Relaxed structures: Ga5Sb4Bi

Films of Ga5Sb4Bi with (11-20) faces were cut to different thicknesses. Each has the bulk's composition, and bare surfaces. Indices refer to the conventional cell of the ordered crystal (R3m). On the cubic axes of the simpler crystal in which Sb and Bi aren't told apart, (11-20) is of the type {110}. The in-plane lattice was held at the bulk's, and all atoms relaxed.

The (11-20) surface of Ga5Sb4Bi (R3m), 4.4 Å film, relaxed in PBE (Quantum ESPRESSO):
20
Lattice="18.231 -0.0007 0 -1.0783 7.6046 0 0 0 15.2159" pbc="T T F"
Bi 5.204 7.396 6.075
Sb 16.988 1.292 6.236
Sb 9.497 2.882 6.232
Sb 1.962 4.314 6.237
Sb 12.701 5.896 6.238
Ga 14.642 0.59 7.312
Ga 7.151 2.129 7.295
Ga -0.381 3.596 7.308
Ga 10.359 5.178 7.318
Ga 2.813 6.648 7.264
Ga 10.898 1.375 7.898
Ga 14.103 4.393 7.904
Ga 6.612 5.931 7.921
Ga -0.92 7.398 7.908
Ga 3.352 2.846 7.952
Sb 2.502 0.512 8.979
Sb 13.24 2.094 8.978
Sb 16.449 5.095 8.979
Sb 8.958 6.684 8.984
Bi 5.743 3.594 9.141

The (11-20) surface of Ga5Sb4Bi (R3m), 6.6 Å film, relaxed in PBE (Quantum ESPRESSO):
30
Lattice="18.231 -0.0007 0 -1.0783 7.6046 0 0 0 17.4318" pbc="T T F"
Bi 5.391 7.167 6.151
Sb 17.183 1.103 6.267
Sb 9.732 2.652 6.274
Sb 2.112 4.153 6.262
Sb 12.907 5.684 6.27
Ga 7.18 2.124 6.901
Ga 2.785 6.665 6.932
Ga 14.657 0.579 6.961
Ga -0.411 3.612 6.954
Ga 10.379 5.158 6.964
Ga 18.002 0.202 8.716
Sb 2.482 0.543 8.716
Ga 10.548 1.744 8.716
Sb 13.262 2.073 8.716
Ga 2.903 3.258 8.716
Bi 5.712 3.617 8.716
Ga 13.727 4.775 8.716
Sb 16.438 5.106 8.716
Ga 6.242 6.389 8.716
Sb 8.972 6.654 8.716
Ga 14.657 0.579 10.471
Ga 7.18 2.124 10.531
Ga -0.411 3.612 10.478
Ga 10.379 5.158 10.468
Ga 2.785 6.665 10.499
Sb 17.183 1.103 11.165
Sb 9.732 2.652 11.158
Sb 2.112 4.153 11.17
Sb 12.907 5.684 11.162
Bi 5.391 7.167 11.281

The (11-20) surface of Ga5Sb4Bi (R3m), 8.9 Å film, relaxed in PBE (Quantum ESPRESSO):
40
Lattice="18.231 -0.0007 0 -1.0783 7.6046 0 0 0 19.6477" pbc="T T F"
Bi 5.366 7.19 6.033
Sb 17.16 1.12 6.241
Sb 9.737 2.66 6.242
Sb 2.117 4.15 6.239
Sb 12.916 5.694 6.245
Ga 7.226 2.06 6.979
Ga 2.838 6.615 7.018
Ga 14.684 0.542 7.071
Ga -0.359 3.567 7.066
Ga 10.436 5.113 7.064
Ga 6.348 6.243 8.476
Ga 18.09 0.112 8.583
Ga 10.616 1.653 8.602
Ga 3.027 3.15 8.59
Ga 13.822 4.685 8.596
Sb 2.539 0.479 8.787
Sb 13.298 2.025 8.806
Bi 5.794 3.531 8.815
Sb 16.5 5.053 8.805
Sb 9.025 6.595 8.782
Sb 17.04 1.251 10.842
Sb 12.759 5.827 10.842
Bi 5.255 7.333 10.833
Sb 9.564 2.793 10.865
Sb 2 4.281 10.861
Ga 10.076 5.456 11.046
Ga 14.362 0.882 11.052
Ga 17.55 3.914 11.065
Ga 2.488 6.952 11.058
Ga 6.888 2.44 11.172
Ga 10.976 1.311 12.584
Ga 3.377 2.812 12.629
Ga 14.145 4.344 12.576
Ga -0.898 7.369 12.582
Ga 6.687 5.862 12.669
Sb 2.656 0.347 13.409
Sb 13.455 1.892 13.402
Sb 16.621 4.923 13.407
Sb 9.197 6.462 13.405
Bi 5.905 3.388 13.614
